Computed properties of CaHfNi10 (P6/mmm)

CaHfNi10 was modelled from CaHfPd10 (P6/mmm; itself made from LaPt5 by substitution) by replacing Pd by Ni.

How was it computed?
The geometry is from PBEsol (VASP, 500 eV cutoff) under symmetry constraints. Values from the machine-learned potential PET-OMat-S follow a separate relaxation.

Computing times, on virtual CPUs of a shared server
Method | k-points | One run
PBEsol (VASP) | 7×7×3 | 6.1 min on 2 CPUs
PET-OMat-S | n/a | under 1 s on 1 CPU
One run is the wall time to compute the 12-atom cell from scratch, at fixed geometry with those k-points, plus any analysis of its bands, orbitals and charges, which differs between methods.

The density of states is a broadened average over interpolated bands, and can be 20% or more from the value at the Fermi level itself. The spins were started parallel, and another order may lie lower.

Where are the atoms?
The crystal is hexagonal (P6/mmm). Its primitive cell in POSCAR format:
CaHfNi10
1.0
4.7252 0 0
-2.3626 4.0922 0
0 0 7.8152
Ca Ni Hf
1 10 1
Direct
0 0 0
0.3333 0.6667 0
0.6667 0.3333 0
0.5 0 0.2527
0.5 0.5 0.2527
0 0.5 0.2527
0.3333 0.6667 0.5
0.6667 0.3333 0.5
0.5 0 0.7473
0.5 0.5 0.7473
0 0.5 0.7473
0 0 0.5

What does the calculation predict?
Formation energy (eV/atom): PBEsol gives −0.190, PET-OMat-S gives −0.189
Spin moment per atom (μB): PBEsol gives 0.21
Volume per atom (Å³): PBEsol gives 12.59, PET-OMat-S gives 13.06
Bulk modulus (GPa): PET-OMat-S gives 157
Density of states within 0.4 eV of E_F (states/eV per atom): PBEsol gives 1.11

It has no band gap in PBEsol, and the states at the Fermi level are mainly Ni d.

What is known of its stability?
At 0 K, PET-OMat-S finds no imaginary vibration in a supercell of 48 atoms.